Relaxed structures: Ca6AuZn5

Films of Ca6AuZn5 were cut with (010) or (100) faces. Each has the bulk's composition, and bare surfaces. Indices refer to the conventional cell of the ordered crystal (C2/m). On the cubic axes of the simpler crystal in which Zn and Au aren't told apart, (010) is of the type {110} and (100) is of the type {110}. The in-plane lattice was held at the bulk's, and all atoms relaxed.

Ca6AuZn5 (Cmmm), relaxed in PBEsol:
{"group": "Cmmm", "cell": {"a": 5.13, "b": 15.349, "c": 7.121}, "sites": [["Au", "2b", 0, 0.5, 0], ["Ca", "4k", 0, 0, 0.2455], ["Ca", "8n", 0, 0.3354, 0.2488], ["Zn", "2c", 0, 0.5, 0.5], ["Zn", "4i", 0, 0.172, 0], ["Zn", "4j", 0, 0.1662, 0.5]]}

The (010) surface of Ca6AuZn5 (Cmmm), 15.3 Å film, relaxed in r2SCAN:
24
Lattice="7.218 0.0063 0 -0.0045 5.1806 0 0 0 25.9516" pbc="T T F"
Ca 1.796 0.002 6.468
Ca 5.422 0.005 6.468
Zn -0.002 2.59 6.633
Zn 3.607 2.593 6.73
Au 0 0 8.944
Zn 3.609 0.003 8.964
Ca 1.768 2.592 9.151
Ca 5.445 2.595 9.151
Ca 1.791 0.002 11.608
Ca 5.427 0.005 11.608
Zn 3.607 2.593 11.76
Zn -0.002 2.59 11.851
Zn 0 0 14.1
Zn 3.609 0.003 14.192
Ca 1.789 2.592 14.344
Ca 5.424 2.595 14.344
Ca 1.771 0.002 16.801
Ca 5.447 0.005 16.801
Au -0.002 2.59 17.008
Zn 3.607 2.593 16.988
Zn 3.609 0.003 19.222
Zn 0 0 19.319
Ca 1.793 2.592 19.484
Ca 5.42 2.595 19.484

The (010) surface of Ca6AuZn5 (Cmmm), 15.3 Å film, relaxed in PBEsol:
24
Lattice="7.121 0.0062 0 -0.0045 5.1297 0 0 0 25.9516" pbc="T T F"
Ca 1.772 0.002 6.521
Ca 5.349 0.005 6.521
Zn -0.002 2.565 6.722
Zn 3.558 2.568 6.799
Au 0 0 8.974
Zn 3.56 0.003 8.998
Ca 1.748 2.566 9.196
Ca 5.368 2.57 9.196
Ca 1.77 0.002 11.618
Ca 5.351 0.005 11.618
Zn 3.558 2.568 11.788
Zn -0.002 2.565 11.862
Zn 0 0 14.089
Zn 3.56 0.003 14.164
Ca 1.767 2.566 14.334
Ca 5.349 2.57 14.334
Ca 1.751 0.002 16.756
Ca 5.37 0.005 16.756
Au -0.002 2.565 16.977
Zn 3.558 2.568 16.953
Zn 0 0 19.229
Zn 3.56 0.003 19.152
Ca 1.77 2.566 19.431
Ca 5.347 2.57 19.431

The (100) surface of Ca6AuZn5 (Cmmm), 7.7 Å film, relaxed in r2SCAN:
36
Lattice="7.218 0 0 0 15.5088 0 0 0 18.1098" pbc="T T F"
Ca 1.782 2.529 6.459
Ca 5.418 2.53 6.459
Ca 1.773 7.754 6.503
Ca 5.427 7.754 6.503
Ca 1.782 12.979 6.459
Ca 5.418 12.979 6.459
Zn 7.209 5.128 6.633
Zn 3.6 5.154 6.632
Zn 3.6 10.355 6.632
Zn 7.209 10.381 6.633
Zn 3.6 0 6.676
Au 7.209 0 6.703
Ca 1.753 0 9.055
Ca 5.447 0 9.055
Zn 3.6 2.556 9.055
Zn 7.209 2.68 9.055
Ca 1.79 5.189 9.055
Ca 5.411 5.189 9.055
Zn 3.6 7.754 9.055
Au 7.209 7.754 9.055
Ca 1.79 10.32 9.055
Ca 5.411 10.32 9.055
Zn 7.209 12.829 9.055
Zn 3.6 12.953 9.055
Zn 3.6 0 11.434
Au 7.209 0 11.407
Zn 7.209 5.128 11.477
Zn 3.6 5.154 11.478
Zn 3.6 10.355 11.478
Zn 7.209 10.381 11.477
Ca 1.773 7.754 11.607
Ca 5.427 7.754 11.607
Ca 1.782 2.53 11.651
Ca 5.418 2.529 11.65
Ca 1.782 12.979 11.651
Ca 5.418 12.979 11.65

The (100) surface of Ca6AuZn5 (Cmmm), 7.7 Å film, relaxed in PBEsol:
36
Lattice="7.121 0 0 0 15.349 0 0 0 18.1098" pbc="T T F"
Ca 1.758 2.502 6.468
Ca 5.346 2.503 6.468
Ca 1.752 7.675 6.511
Ca 5.351 7.675 6.511
Ca 1.758 12.847 6.468
Ca 5.346 12.846 6.468
Zn 3.552 0 6.7
Au 7.112 0 6.732
Zn 3.551 5.101 6.663
Zn 7.112 5.078 6.655
Zn 3.551 10.248 6.663
Zn 7.112 10.271 6.655
Ca 1.739 0 9.055
Ca 5.365 0 9.055
Zn 3.552 2.538 9.055
Zn 7.112 2.63 9.055
Ca 1.764 5.132 9.055
Ca 5.339 5.132 9.055
Zn 3.552 7.675 9.055
Au 7.112 7.675 9.055
Ca 1.764 10.217 9.055
Ca 5.339 10.217 9.055
Zn 7.112 12.719 9.055
Zn 3.552 12.811 9.055
Zn 3.551 0 11.41
Au 7.112 0 11.377
Zn 3.552 5.101 11.447
Zn 3.552 10.248 11.447
Zn 7.112 5.078 11.455
Zn 7.112 10.271 11.455
Ca 1.758 2.503 11.642
Ca 5.346 2.502 11.642
Ca 1.753 7.675 11.599
Ca 5.351 7.675 11.599
Ca 1.758 12.846 11.642
Ca 5.346 12.847 11.642
